Tetragonal Cd4ZnS5 from first principles

This crystal was modelled from Cd4ZnTe5 (I-4m2; itself made from CdTe by substitution) by replacing Te by S.

Method
The geometry is from r2SCAN (our DFT code, 500 eV cutoff) under symmetry constraints. Single-point runs followed with the hybrid HSE06 (VASP).

Computing times, on virtual CPUs of a shared AMD EPYC server
Method | k-points | One run
r2SCAN (our DFT code) | 6×6×6 | 70 s on 1 CPU
revTPSS (VASP) | 6×6×6 | not given
TASK (VASP) | 6×6×6 | not given
B1WC (VASP) | 4×4×4 | not given
HSE06 (VASP) | 4×4×4 | not given
One run is the wall time to compute the 10-atom cell from scratch, at fixed geometry with those k-points, plus any analysis of its bands, orbitals and charges, which differs between methods.

The formation energy's elemental references include the S8 molecule. For the thermal conductivity, force constants were fitted to randomly displaced supercells, with k-meshes of their own, for the phonons' Boltzmann equation with three-phonon, four-phonon and isotope scattering. The crystal is perfect, ordered and at its 0 K volume, and conduction and scattering by electrons are left out. With r2SCAN or PBEsol, half of about 90 measured crystals came within a fifth and nine in ten within a factor of 2, not counting the softest and most anharmonic, for which no value is given. A random alloy can conduct several times less than an ordered one, and tens of times less if its masses differ widely. A learned potential lacks long-range dipole forces, and is typically 10 to 25% from DFT.

Structure
The crystal is tetragonal (I-4m2). Its primitive cell in JSON:
{"lattice_angstrom": [[0.0, -4.0692, 0.0], [-4.0692, 0.0, 0.0], [2.0346, -2.0346, -14.5709]], "species": ["Zn", "Cd", "Cd", "Cd", "Cd", "S", "S", "S", "S", "S"], "fractional": [[0.0, 0.0, 0.0], [0.802, 0.198, 0.3961], [0.198, 0.802, 0.6039], [0.5941, 0.4059, 0.8118], [0.4059, 0.5941, 0.1882], [0.1461, 0.3539, 0.7078], [0.542, 0.958, 0.9159], [0.958, 0.542, 0.0841], [0.3539, 0.1461, 0.2922], [0.75, 0.75, 0.5]]}

Properties
Property | r2SCAN | HSE06
Band gap (eV) | 1.66 | 2.27
Formation energy (eV/atom) | −0.847 | n/a
Volume per atom (Å³) | 24.13 | n/a
Mean lattice thermal conductivity at 300 K (W/(m K)) | 8.60 | n/a

In r2SCAN the gap is direct; the valence edge is mainly S p; the conduction edge is mainly Cd s and S s. Local-orbital rev-vdW-DF2 in the program CP2K disagrees on the band gap, giving 1.01 eV. LDA in the program VASP disagrees on the band gap, giving 1.08 eV.

Experiment
A sample of this composition has been made, with a cell that fits P63mc (Raviprakash et al., 2009).

Stability
At 0 K, r2SCAN finds no imaginary vibration at the zone centre.